Relaxed structures: CoNi7Si2Ge2

Biaxial strain was applied to CoNi7Si2Ge2 in the (010) plane. Positive strain is tensile. Indices refer to the conventional cell of the ordered crystal (Pm). The atoms and the rest of the lattice relaxed, so that the only stress is the imposed one.

CoNi7Si2Ge2 (Pm), relaxed in PBEsol (VASP):
{"group": "Pm", "cell": {"a": 5.011, "b": 3.708, "c": 7.107, "beta": 90.5}, "sites": [["Co", "1b", 0.0506, 0.5, 0.7862], ["Ge", "1a", 0.8007, 0, 0.8852], ["Ge", "1b", 0.2072, 0.5, 0.1113], ["Ni", "1a", 0.3393, 0, 0.9335], ["Ni", "1a", 0.4558, 0, 0.299], ["Ni", "1a", 0.8271, 0, 0.5576], ["Ni", "1a", 0.9485, 0, 0.2163], ["Ni", "1b", 0.167, 0.5, 0.4411], ["Ni", "1b", 0.5421, 0.5, 0.7018], ["Ni", "1b", 0.6711, 0.5, 0.0652], ["Si", "1a", 0.2811, 0, 0.6142], ["Si", "1b", 0.7096, 0.5, 0.3885]]}

CoNi7Si2Ge2 (Pm), -2% biaxial strain in the (010) plane, relaxed in r2SCAN (VASP):
{"group": "Pm", "cell": {"a": 4.964, "b": 3.773, "c": 6.96, "beta": 90.38}, "sites": [["Co", "1b", 0.0453, 0.5, 0.7852], ["Ge", "1a", 0.7994, 0, 0.8875], ["Ge", "1b", 0.2084, 0.5, 0.1091], ["Ni", "1a", 0.3348, 0, 0.9337], ["Ni", "1a", 0.46, 0, 0.298], ["Ni", "1a", 0.8245, 0, 0.558], ["Ni", "1a", 0.9543, 0, 0.216], ["Ni", "1b", 0.1701, 0.5, 0.4406], ["Ni", "1b", 0.5381, 0.5, 0.7034], ["Ni", "1b", 0.6741, 0.5, 0.0656], ["Si", "1a", 0.2807, 0, 0.6116], ["Si", "1b", 0.7103, 0.5, 0.3911]]}

CoNi7Si2Ge2 (Pm), -2% biaxial strain in the (010) plane, relaxed in PBEsol (VASP):
{"group": "Pm", "cell": {"a": 4.911, "b": 3.781, "c": 6.965, "beta": 90.5}, "sites": [["Co", "1b", 0.0448, 0.5, 0.7833], ["Ge", "1a", 0.8025, 0, 0.8884], ["Ge", "1b", 0.2054, 0.5, 0.1083], ["Ni", "1a", 0.3333, 0, 0.9336], ["Ni", "1a", 0.4596, 0, 0.2949], ["Ni", "1a", 0.8217, 0, 0.5582], ["Ni", "1a", 0.9547, 0, 0.2181], ["Ni", "1b", 0.1724, 0.5, 0.4405], ["Ni", "1b", 0.5386, 0.5, 0.7064], ["Ni", "1b", 0.6761, 0.5, 0.0656], ["Si", "1a", 0.2845, 0, 0.6103], ["Si", "1b", 0.7065, 0.5, 0.3923]]}

CoNi7Si2Ge2 (Pm), -1% biaxial strain in the (010) plane, relaxed in r2SCAN (VASP):
{"group": "Pm", "cell": {"a": 5.015, "b": 3.736, "c": 7.031, "beta": 90.38}, "sites": [["Co", "1b", 0.0483, 0.5, 0.7872], ["Ge", "1a", 0.7983, 0, 0.8855], ["Ge", "1b", 0.2099, 0.5, 0.1111], ["Ni", "1a", 0.338, 0, 0.9339], ["Ni", "1a", 0.4581, 0, 0.3007], ["Ni", "1a", 0.8273, 0, 0.5575], ["Ni", "1a", 0.9512, 0, 0.2145], ["Ni", "1b", 0.1668, 0.5, 0.4412], ["Ni", "1b", 0.5396, 0.5, 0.7004], ["Ni", "1b", 0.6717, 0.5, 0.0651], ["Si", "1a", 0.2785, 0, 0.614], ["Si", "1b", 0.7122, 0.5, 0.3887]]}

CoNi7Si2Ge2 (Pm), -1% biaxial strain in the (010) plane, relaxed in PBEsol (VASP):
{"group": "Pm", "cell": {"a": 4.961, "b": 3.745, "c": 7.036, "beta": 90.5}, "sites": [["Co", "1b", 0.0479, 0.5, 0.7849], ["Ge", "1a", 0.8018, 0, 0.8867], ["Ge", "1b", 0.2063, 0.5, 0.1099], ["Ni", "1a", 0.3364, 0, 0.9337], ["Ni", "1a", 0.4575, 0, 0.2971], ["Ni", "1a", 0.8244, 0, 0.5578], ["Ni", "1a", 0.9514, 0, 0.2171], ["Ni", "1b", 0.1696, 0.5, 0.4409], ["Ni", "1b", 0.5405, 0.5, 0.7041], ["Ni", "1b", 0.6736, 0.5, 0.0652], ["Si", "1a", 0.2829, 0, 0.6124], ["Si", "1b", 0.7079, 0.5, 0.3902]]}

CoNi7Si2Ge2 (Pm), +1% biaxial strain in the (010) plane, relaxed in r2SCAN (VASP):
{"group": "Pm", "cell": {"a": 5.116, "b": 3.663, "c": 7.173, "beta": 90.38}, "sites": [["Co", "1b", 0.0527, 0.5, 0.7905], ["Ge", "1a", 0.7945, 0, 0.8822], ["Ge", "1b", 0.2127, 0.5, 0.1139], ["Ni", "1a", 0.3432, 0, 0.9333], ["Ni", "1a", 0.4565, 0, 0.3055], ["Ni", "1a", 0.8325, 0, 0.5572], ["Ni", "1a", 0.9467, 0, 0.2125], ["Ni", "1b", 0.1623, 0.5, 0.4414], ["Ni", "1b", 0.5409, 0.5, 0.6948], ["Ni", "1b", 0.6671, 0.5, 0.0655], ["Si", "1a", 0.2739, 0, 0.6179], ["Si", "1b", 0.717, 0.5, 0.3852]]}

CoNi7Si2Ge2 (Pm), +1% biaxial strain in the (010) plane, relaxed in PBEsol (VASP):
{"group": "Pm", "cell": {"a": 5.061, "b": 3.671, "c": 7.178, "beta": 90.5}, "sites": [["Co", "1b", 0.0529, 0.5, 0.7874], ["Ge", "1a", 0.7993, 0, 0.8839], ["Ge", "1b", 0.2084, 0.5, 0.1123], ["Ni", "1a", 0.3421, 0, 0.9329], ["Ni", "1a", 0.4546, 0, 0.3008], ["Ni", "1a", 0.8295, 0, 0.5577], ["Ni", "1a", 0.946, 0, 0.2158], ["Ni", "1b", 0.1646, 0.5, 0.441], ["Ni", "1b", 0.543, 0.5, 0.6996], ["Ni", "1b", 0.669, 0.5, 0.0656], ["Si", "1a", 0.279, 0, 0.6158], ["Si", "1b", 0.7115, 0.5, 0.387]]}

CoNi7Si2Ge2 (Pm), +2% biaxial strain in the (010) plane, relaxed in r2SCAN (VASP):
{"group": "Pm", "cell": {"a": 5.167, "b": 3.625, "c": 7.244, "beta": 90.38}, "sites": [["Co", "1b", 0.0546, 0.5, 0.7921], ["Ge", "1a", 0.7924, 0, 0.8805], ["Ge", "1b", 0.2151, 0.5, 0.1153], ["Ni", "1a", 0.3457, 0, 0.9327], ["Ni", "1a", 0.4562, 0, 0.308], ["Ni", "1a", 0.8344, 0, 0.5572], ["Ni", "1a", 0.9449, 0, 0.2117], ["Ni", "1b", 0.1599, 0.5, 0.4414], ["Ni", "1b", 0.5408, 0.5, 0.6917], ["Ni", "1b", 0.6656, 0.5, 0.0661], ["Si", "1a", 0.271, 0, 0.6196], ["Si", "1b", 0.7194, 0.5, 0.3837]]}

CoNi7Si2Ge2 (Pm), +2% biaxial strain in the (010) plane, relaxed in PBEsol (VASP):
{"group": "Pm", "cell": {"a": 5.112, "b": 3.633, "c": 7.249, "beta": 90.5}, "sites": [["Co", "1b", 0.0551, 0.5, 0.7884], ["Ge", "1a", 0.7977, 0, 0.8827], ["Ge", "1b", 0.2097, 0.5, 0.1132], ["Ni", "1a", 0.3448, 0, 0.9321], ["Ni", "1a", 0.4538, 0, 0.3025], ["Ni", "1a", 0.8316, 0, 0.5579], ["Ni", "1a", 0.9438, 0, 0.2156], ["Ni", "1b", 0.1626, 0.5, 0.4407], ["Ni", "1b", 0.5436, 0.5, 0.6975], ["Ni", "1b", 0.667, 0.5, 0.0663], ["Si", "1a", 0.2768, 0, 0.6173], ["Si", "1b", 0.7135, 0.5, 0.3858]]}

CoNi7Si2Ge2 (Pm), +2% biaxial strain in the (010) plane, other dimensions held, relaxed in r2SCAN (VASP):
{"group": "Pm", "cell": {"a": 5.167, "b": 3.7, "c": 7.244, "beta": 90.38}, "sites": [["Co", "1b", 0.0523, 0.5, 0.7924], ["Ge", "1a", 0.7924, 0, 0.8809], ["Ge", "1b", 0.2154, 0.5, 0.115], ["Ni", "1a", 0.3434, 0, 0.9335], ["Ni", "1a", 0.4577, 0, 0.3087], ["Ni", "1a", 0.8334, 0, 0.5564], ["Ni", "1a", 0.9471, 0, 0.2109], ["Ni", "1b", 0.161, 0.5, 0.4421], ["Ni", "1b", 0.5394, 0.5, 0.6915], ["Ni", "1b", 0.6673, 0.5, 0.0653], ["Si", "1a", 0.271, 0, 0.6191], ["Si", "1b", 0.7196, 0.5, 0.3842]]}

CoNi7Si2Ge2 (Pm), +2% biaxial strain in the (010) plane, other dimensions held, relaxed in PBEsol (VASP):
{"group": "Pm", "cell": {"a": 5.112, "b": 3.708, "c": 7.249, "beta": 90.5}, "sites": [["Co", "1b", 0.0523, 0.5, 0.789], ["Ge", "1a", 0.7971, 0, 0.8827], ["Ge", "1b", 0.2107, 0.5, 0.1132], ["Ni", "1a", 0.3419, 0, 0.9332], ["Ni", "1a", 0.4558, 0, 0.3034], ["Ni", "1a", 0.8302, 0, 0.557], ["Ni", "1a", 0.9467, 0, 0.2144], ["Ni", "1b", 0.164, 0.5, 0.4417], ["Ni", "1b", 0.5417, 0.5, 0.697], ["Ni", "1b", 0.6692, 0.5, 0.0653], ["Si", "1a", 0.2763, 0, 0.617], ["Si", "1b", 0.7141, 0.5, 0.386]]}
